Relaxed structures: ZrS2

Biaxial strain was applied to ZrS2 in the (0001) plane. Positive strain is tensile. The atoms and the rest of the lattice relaxed, so that the only stress is the imposed one.

ZrS2 (P63mc), relaxed in HSE06+D3 (VASP):
{"group": "P6_3mc", "cell": {"a": 3.663, "c": 12.13}, "sites": [["S", "2a", 0, 0, 0.1184], ["S", "2b", "1/3", "2/3", 0.8816], ["Zr", "2b", "1/3", "2/3", 0.5]]}

ZrS2 (P63mc), relaxed in rev-vdW-DF2 (VASP):
{"group": "P6_3mc", "cell": {"a": 3.658, "c": 11.762}, "sites": [["S", "2a", 0, 0, 0.1239], ["S", "2b", "1/3", "2/3", 0.8761], ["Zr", "2b", "1/3", "2/3", 0.4999]]}

ZrS2 (P63mc), relaxed in SCAN+rVV10 (VASP):
{"group": "P6_3mc", "cell": {"a": 3.678, "c": 11.888}, "sites": [["S", "2a", 0, 0, 0.1209], ["S", "2b", "1/3", "2/3", 0.8791], ["Zr", "2b", "1/3", "2/3", 0.4999]]}

ZrS2 (P63mc), -1% biaxial strain in the (0001) plane, relaxed in HSE06+D3 (VASP):
{"group": "P6_3mc", "cell": {"a": 3.626, "c": 12.187}, "sites": [["S", "2a", 0, 0, 0.1193], ["S", "2b", "1/3", "2/3", 0.8808], ["Zr", "2b", "1/3", "2/3", 0.5]]}

ZrS2 (P63mc), -1% biaxial strain in the (0001) plane, relaxed in rev-vdW-DF2 (VASP):
{"group": "P6_3mc", "cell": {"a": 3.621, "c": 11.804}, "sites": [["S", "2a", 0, 0, 0.125], ["S", "2b", "1/3", "2/3", 0.8751], ["Zr", "2b", "1/3", "2/3", 0.4999]]}

ZrS2 (P63mc), -1% biaxial strain in the (0001) plane, relaxed in r2SCAN+D3(BJ) (VASP):
{"group": "P6_3mc", "cell": {"a": 3.636, "c": 11.859}, "sites": [["S", "2a", 0, 0, 0.1228], ["S", "2b", "1/3", "2/3", 0.8772], ["Zr", "2b", "1/3", "2/3", 0.4999]]}

ZrS2 (P63mc), -1% biaxial strain in the (0001) plane, relaxed in SCAN+rVV10 (VASP):
{"group": "P6_3mc", "cell": {"a": 3.641, "c": 11.971}, "sites": [["S", "2a", 0, 0, 0.1216], ["S", "2b", "1/3", "2/3", 0.8785], ["Zr", "2b", "1/3", "2/3", 0.5]]}

ZrS2 (P63mc), -1% biaxial strain in the (0001) plane, relaxed in r2SCAN+rVV10 (VASP):
{"group": "P6_3mc", "cell": {"a": 3.64, "c": 11.905}, "sites": [["S", "2a", 0, 0, 0.1225], ["S", "2b", "1/3", "2/3", 0.8775], ["Zr", "2b", "1/3", "2/3", 0.4999]]}

ZrS2 (P63mc), -0.5% biaxial strain in the (0001) plane, relaxed in HSE06+D3 (VASP):
{"group": "P6_3mc", "cell": {"a": 3.644, "c": 12.159}, "sites": [["S", "2a", 0, 0, 0.1188], ["S", "2b", "1/3", "2/3", 0.8812], ["Zr", "2b", "1/3", "2/3", 0.5]]}

ZrS2 (P63mc), -0.5% biaxial strain in the (0001) plane, relaxed in rev-vdW-DF2 (VASP):
{"group": "P6_3mc", "cell": {"a": 3.64, "c": 11.779}, "sites": [["S", "2a", 0, 0, 0.1245], ["S", "2b", "1/3", "2/3", 0.8756], ["Zr", "2b", "1/3", "2/3", 0.4999]]}

ZrS2 (P63mc), -0.5% biaxial strain in the (0001) plane, relaxed in r2SCAN+D3(BJ) (VASP):
{"group": "P6_3mc", "cell": {"a": 3.654, "c": 11.829}, "sites": [["S", "2a", 0, 0, 0.1224], ["S", "2b", "1/3", "2/3", 0.8776], ["Zr", "2b", "1/3", "2/3", 0.5]]}

ZrS2 (P63mc), -0.5% biaxial strain in the (0001) plane, relaxed in SCAN+rVV10 (VASP):
{"group": "P6_3mc", "cell": {"a": 3.659, "c": 11.93}, "sites": [["S", "2a", 0, 0, 0.1212], ["S", "2b", "1/3", "2/3", 0.8788], ["Zr", "2b", "1/3", "2/3", 0.4999]]}

ZrS2 (P63mc), -0.5% biaxial strain in the (0001) plane, relaxed in r2SCAN+rVV10 (VASP):
{"group": "P6_3mc", "cell": {"a": 3.659, "c": 11.873}, "sites": [["S", "2a", 0, 0, 0.1221], ["S", "2b", "1/3", "2/3", 0.8779], ["Zr", "2b", "1/3", "2/3", 0.4999]]}

ZrS2 (P63mc), +0.5% biaxial strain in the (0001) plane, relaxed in HSE06+D3 (VASP):
{"group": "P6_3mc", "cell": {"a": 3.681, "c": 12.102}, "sites": [["S", "2a", 0, 0, 0.118], ["S", "2b", "1/3", "2/3", 0.882], ["Zr", "2b", "1/3", "2/3", 0.5]]}

ZrS2 (P63mc), +0.5% biaxial strain in the (0001) plane, relaxed in rev-vdW-DF2 (VASP):
{"group": "P6_3mc", "cell": {"a": 3.676, "c": 11.724}, "sites": [["S", "2a", 0, 0, 0.1236], ["S", "2b", "1/3", "2/3", 0.8764], ["Zr", "2b", "1/3", "2/3", 0.5]]}

ZrS2 (P63mc), +0.5% biaxial strain in the (0001) plane, relaxed in r2SCAN+D3(BJ) (VASP):
{"group": "P6_3mc", "cell": {"a": 3.691, "c": 11.766}, "sites": [["S", "2a", 0, 0, 0.1216], ["S", "2b", "1/3", "2/3", 0.8784], ["Zr", "2b", "1/3", "2/3", 0.5]]}

ZrS2 (P63mc), +0.5% biaxial strain in the (0001) plane, relaxed in SCAN+rVV10 (VASP):
{"group": "P6_3mc", "cell": {"a": 3.696, "c": 11.85}, "sites": [["S", "2a", 0, 0, 0.1206], ["S", "2b", "1/3", "2/3", 0.8795], ["Zr", "2b", "1/3", "2/3", 0.4999]]}

ZrS2 (P63mc), +0.5% biaxial strain in the (0001) plane, relaxed in r2SCAN+rVV10 (VASP):
{"group": "P6_3mc", "cell": {"a": 3.696, "c": 11.808}, "sites": [["S", "2a", 0, 0, 0.1213], ["S", "2b", "1/3", "2/3", 0.8787], ["Zr", "2b", "1/3", "2/3", 0.5]]}

ZrS2 (P63mc), +1% biaxial strain in the (0001) plane, relaxed in HSE06+D3 (VASP):
{"group": "P6_3mc", "cell": {"a": 3.699, "c": 12.072}, "sites": [["S", "2a", 0, 0, 0.1176], ["S", "2b", "1/3", "2/3", 0.8824], ["Zr", "2b", "1/3", "2/3", 0.5]]}

ZrS2 (P63mc), +1% biaxial strain in the (0001) plane, relaxed in rev-vdW-DF2 (VASP):
{"group": "P6_3mc", "cell": {"a": 3.695, "c": 11.687}, "sites": [["S", "2a", 0, 0, 0.1232], ["S", "2b", "1/3", "2/3", 0.8768], ["Zr", "2b", "1/3", "2/3", 0.5]]}

ZrS2 (P63mc), +1% biaxial strain in the (0001) plane, relaxed in r2SCAN+D3(BJ) (VASP):
{"group": "P6_3mc", "cell": {"a": 3.709, "c": 11.733}, "sites": [["S", "2a", 0, 0, 0.1212], ["S", "2b", "1/3", "2/3", 0.8788], ["Zr", "2b", "1/3", "2/3", 0.5]]}

ZrS2 (P63mc), +1% biaxial strain in the (0001) plane, relaxed in SCAN+rVV10 (VASP):
{"group": "P6_3mc", "cell": {"a": 3.714, "c": 11.809}, "sites": [["S", "2a", 0, 0, 0.1202], ["S", "2b", "1/3", "2/3", 0.8798], ["Zr", "2b", "1/3", "2/3", 0.5]]}

ZrS2 (P63mc), +1% biaxial strain in the (0001) plane, relaxed in r2SCAN+rVV10 (VASP):
{"group": "P6_3mc", "cell": {"a": 3.714, "c": 11.775}, "sites": [["S", "2a", 0, 0, 0.1209], ["S", "2b", "1/3", "2/3", 0.8791], ["Zr", "2b", "1/3", "2/3", 0.5]]}

ZrS2 (P63mc), +1% biaxial strain in the (0001) plane, other dimensions held, relaxed in HSE06+D3 (VASP):
{"group": "P6_3mc", "cell": {"a": 3.699, "c": 12.132}, "sites": [["S", "2a", 0, 0, 0.117], ["S", "2b", "1/3", "2/3", 0.883], ["Zr", "2b", "1/3", "2/3", 0.5]]}

ZrS2 (P63mc), +1% biaxial strain in the (0001) plane, other dimensions held, relaxed in rev-vdW-DF2 (VASP):
{"group": "P6_3mc", "cell": {"a": 3.695, "c": 11.762}, "sites": [["S", "2a", 0, 0, 0.1225], ["S", "2b", "1/3", "2/3", 0.8775], ["Zr", "2b", "1/3", "2/3", 0.5]]}

ZrS2 (P63mc), +1% biaxial strain in the (0001) plane, other dimensions held, relaxed in r2SCAN+D3(BJ) (VASP):
{"group": "P6_3mc", "cell": {"a": 3.709, "c": 11.799}, "sites": [["S", "2a", 0, 0, 0.1206], ["S", "2b", "1/3", "2/3", 0.8794], ["Zr", "2b", "1/3", "2/3", 0.5]]}

ZrS2 (P63mc), +1% biaxial strain in the (0001) plane, other dimensions held, relaxed in SCAN+rVV10 (VASP):
{"group": "P6_3mc", "cell": {"a": 3.714, "c": 11.884}, "sites": [["S", "2a", 0, 0, 0.1196], ["S", "2b", "1/3", "2/3", 0.8804], ["Zr", "2b", "1/3", "2/3", 0.5]]}

ZrS2 (P63mc), +1% biaxial strain in the (0001) plane, other dimensions held, relaxed in r2SCAN+rVV10 (VASP):
{"group": "P6_3mc", "cell": {"a": 3.714, "c": 11.841}, "sites": [["S", "2a", 0, 0, 0.1204], ["S", "2b", "1/3", "2/3", 0.8797], ["Zr", "2b", "1/3", "2/3", 0.5]]}
